Relaxed structures: Mg2La

In Mg2La, every Mg atom was replaced by Rh or Pt. Each began in the structure of Mg2La, and the atoms and the lattice relaxed within its symmetry.

Rh2La (Fd-3m), relaxed in LDA (GPAW):
{"group": "Fd-3m", "origin": 2, "cell": {"a": 7.536}, "sites": [["La", "8b", 0.125, 0.125, 0.625], ["Rh", "16c", 0, 0, 0]]}

Pt2La (Fd-3m), held on the lattice of Mg2La, relaxed in PBEsol (our DFT code):
{"group": "Fd-3m", "origin": 2, "cell": {"a": 8.679}, "sites": [["La", "8b", 0.125, 0.125, 0.625], ["Pt", "16c", 0, 0, 0]]}

Pt2La (Fd-3m), held on the lattice of Mg2La, relaxed in LDA (GPAW):
{"group": "Fd-3m", "origin": 2, "cell": {"a": 8.571}, "sites": [["La", "8b", 0.125, 0.125, 0.625], ["Pt", "16c", 0, 0, 0]]}
